Relaxed structures: CsUTiTe5

Biaxial strain was applied to CsUTiTe5 in the (001) plane. Positive strain is tensile. Indices refer to the conventional cell of the ordered crystal (Pmma). The atoms and the rest of the lattice relaxed, so that the only stress is the imposed one.

CsUTiTe5 (Pmma), spin-polarized, relaxed in r2SCAN:
{"group": "Pmma", "cell": {"a": 6.233, "b": 8.597, "c": 10.475}, "sites": [["Cs", "2f", 0.25, 0.5, 0.7832], ["Te", "2e", 0.25, 0, 0.7803], ["Te", "4h", 0, 0.246, 0.5], ["Te", "4k", 0.25, 0.2348, 0.1096], ["Ti", "2a", 0, 0, 0], ["U", "2e", 0.25, 0, 0.3354]]}

CsUTiTe5 (Pmma), +0.8% biaxial strain in the (001) plane, spin-polarized, relaxed in PBEsol:
{"group": "Pmma", "cell": {"a": 6.115, "b": 8.423, "c": 10.042}, "sites": [["Cs", "2f", 0.25, 0.5, 0.7841], ["Te", "2e", 0.25, 0, 0.7695], ["Te", "4h", 0, 0.2427, 0.5], ["Te", "4k", 0.25, 0.2438, 0.1084], ["Ti", "2a", 0, 0, 0], ["U", "2e", 0.25, 0, 0.3265]]}

CsUTiTe5 (Pmma), +0.8% biaxial strain in the (001) plane, spin-polarized, relaxed in r2SCAN:
{"group": "Pmma", "cell": {"a": 6.285, "b": 8.659, "c": 10.436}, "sites": [["Cs", "2f", 0.25, 0.5, 0.7831], ["Te", "2e", 0.25, 0, 0.7806], ["Te", "4h", 0, 0.2449, 0.5], ["Te", "4k", 0.25, 0.2327, 0.1099], ["Ti", "2a", 0, 0, 0], ["U", "2e", 0.25, 0, 0.3368]]}

CsUTiTe5 (Pmma), +1.6% biaxial strain in the (001) plane, spin-polarized, relaxed in PBEsol:
{"group": "Pmma", "cell": {"a": 6.164, "b": 8.489, "c": 10.006}, "sites": [["Cs", "2f", 0.25, 0.5, 0.7841], ["Te", "2e", 0.25, 0, 0.7696], ["Te", "4h", 0, 0.2417, 0.5], ["Te", "4k", 0.25, 0.2416, 0.1085], ["Ti", "2a", 0, 0, 0], ["U", "2e", 0.25, 0, 0.3274]]}

CsUTiTe5 (Pmma), +1.6% biaxial strain in the (001) plane, spin-polarized, relaxed in r2SCAN:
{"group": "Pmma", "cell": {"a": 6.335, "b": 8.727, "c": 10.402}, "sites": [["Cs", "2f", 0.25, 0.5, 0.7826], ["Te", "2e", 0.25, 0, 0.7809], ["Te", "4h", 0, 0.2434, 0.5], ["Te", "4k", 0.25, 0.2305, 0.1101], ["Ti", "2a", 0, 0, 0], ["U", "2e", 0.25, 0, 0.3379]]}

CsUTiTe5 (Pmma), +2.4% biaxial strain in the (001) plane, spin-polarized, relaxed in PBEsol:
{"group": "Pmma", "cell": {"a": 6.212, "b": 8.556, "c": 9.969}, "sites": [["Cs", "2f", 0.25, 0.5, 0.7839], ["Te", "2e", 0.25, 0, 0.7697], ["Te", "4h", 0, 0.2407, 0.5], ["Te", "4k", 0.25, 0.2394, 0.1085], ["Ti", "2a", 0, 0, 0], ["U", "2e", 0.25, 0, 0.3285]]}

CsUTiTe5 (Pmma), +2.4% biaxial strain in the (001) plane, spin-polarized, relaxed in r2SCAN:
{"group": "Pmma", "cell": {"a": 6.385, "b": 8.796, "c": 10.369}, "sites": [["Cs", "2f", 0.25, 0.5, 0.782], ["Te", "2e", 0.25, 0, 0.7812], ["Te", "4h", 0, 0.2419, 0.5], ["Te", "4k", 0.25, 0.2284, 0.1103], ["Ti", "2a", 0, 0, 0], ["U", "2e", 0.25, 0, 0.3389]]}

CsUTiTe5 (Pmma), +2.4% biaxial strain in the (001) plane, other dimensions held, spin-polarized, relaxed in PBEsol:
{"group": "Pmma", "cell": {"a": 6.212, "b": 8.556, "c": 10.077}, "sites": [["Cs", "2f", 0.25, 0.5, 0.7824], ["Te", "2e", 0.25, 0, 0.7714], ["Te", "4h", 0, 0.2382, 0.5], ["Te", "4k", 0.25, 0.2388, 0.1082], ["Ti", "2a", 0, 0, 0], ["U", "2e", 0.25, 0, 0.3273]]}

CsUTiTe5 (Pmma), +2.4% biaxial strain in the (001) plane, other dimensions held, spin-polarized, relaxed in r2SCAN:
{"group": "Pmma", "cell": {"a": 6.385, "b": 8.796, "c": 10.472}, "sites": [["Cs", "2f", 0.25, 0.5, 0.7803], ["Te", "2e", 0.25, 0, 0.7829], ["Te", "4h", 0, 0.2404, 0.5], ["Te", "4k", 0.25, 0.2278, 0.1102], ["Ti", "2a", 0, 0, 0], ["U", "2e", 0.25, 0, 0.3382]]}
